Relaxed structures: Na5CoSO2

One point defect at a time was put into Na5CoSO2: O vacancy; Na interstitial; B interstitial. The perfect cell has 36 atoms. Its lattice was held, and the atoms relaxed.

A neutral O vacancy in Na5CoSO2 (P4/mmm), 36-atom cell, spin-polarized, relaxed in PBE (VASP):
{"group": "I4mm", "cell": {"a": 9.259, "c": 16.06}, "sites": [["Co", "2a", 0, 0, 0.0068], ["Co", "2a", 0, 0, 0.5009], ["Co", "4b", 0, 0.5, 0.4993], ["Na", "2a", 0, 0, 0.2512], ["Na", "2a", 0, 0, 0.7515], ["Na", "4b", 0, 0.5, 0.2497], ["Na", "8d", 0, 0.2495, 0.8758], ["Na", "8d", 0, 0.25, 0.3752], ["Na", "8d", 0, 0.25, 0.6244], ["Na", "8d", 0, 0.254, 0.123], ["O", "2a", 0, 0, 0.392], ["O", "2a", 0, 0, 0.6099], ["O", "2a", 0, 0, 0.8938], ["O", "4b", 0, 0.5, 0.1083], ["O", "4b", 0, 0.5, 0.3904], ["S", "8c", 0.2471, 0.2471, 0.2492]]}

A neutral Na interstitial in Na5CoSO2 (P4/mmm), 36-atom cell, spin-polarized, relaxed in PBE (VASP):
{"group": "I4/mmm", "cell": {"a": 9.259, "c": 16.06}, "sites": [["Co", "8h", 0.2435, 0.2435, 0.5], ["Na", "2b", 0, 0, 0.5], ["Na", "8f", 0.25, 0.25, 0.25], ["Na", "16n", 0, 0.2442, 0.121], ["Na", "16n", 0, 0.2625, 0.3691], ["O", "16m", 0.2482, 0.2482, 0.3906], ["S", "4d", 0, 0.5, 0.25], ["S", "4e", 0, 0, 0.2487]]}

A neutral B interstitial in Na5CoSO2 (P4/mmm), 36-atom cell, spin-polarized, relaxed in PBE (VASP):
37
Lattice="0 -9.2591 0 9.2591 0 0 -4.6296 -4.6296 8.0302" pbc="T T T"
Co 9.188 -4.681 0.034
Co 4.537 -4.641 0.017
Co 9.218 -0.069 0.034
O 5.56 -8.13 1.296
Na 2.356 -10.097 1.576
B 4.73 -9.127 1.61
Na 5.405 -2.434 1.609
Na 6.852 -5.622 1.67
O 0.106 -9.387 1.78
Na 0.718 -7.086 1.756
O -0.029 -4.809 1.762
O 4.611 -4.658 1.77
Na 2.292 -4.388 2.088
Na -0.341 -2.46 2.114
Na 7.248 -8.977 2.599
Na 4.355 -6.76 2.685
Na -0.325 -5.015 3.942
S 6.875 -11.468 4.039
Na 0.592 -9.272 4.029
Na 4.809 -4.12 4.026
S 2.243 -2.378 4.022
Na 4.337 -9.76 4.12
S 2.122 -6.959 4.175
S 6.785 -6.802 4.273
Na -0.048 -11.545 5.752
Na 2.218 -4.735 5.751
Na -2.418 -9.331 5.956
Na 4.638 -6.906 5.998
Na -0.328 -6.945 6.112
O -0.16 -4.656 6.119
Na -2.432 -4.422 6.099
O -0.078 -9.274 6.299
O 4.497 -9.253 6.327
O 4.48 -4.569 6.324
Na 4 -11.575 6.402
Na 2.221 -8.799 6.36
Co 0.275 -13.517 7.738
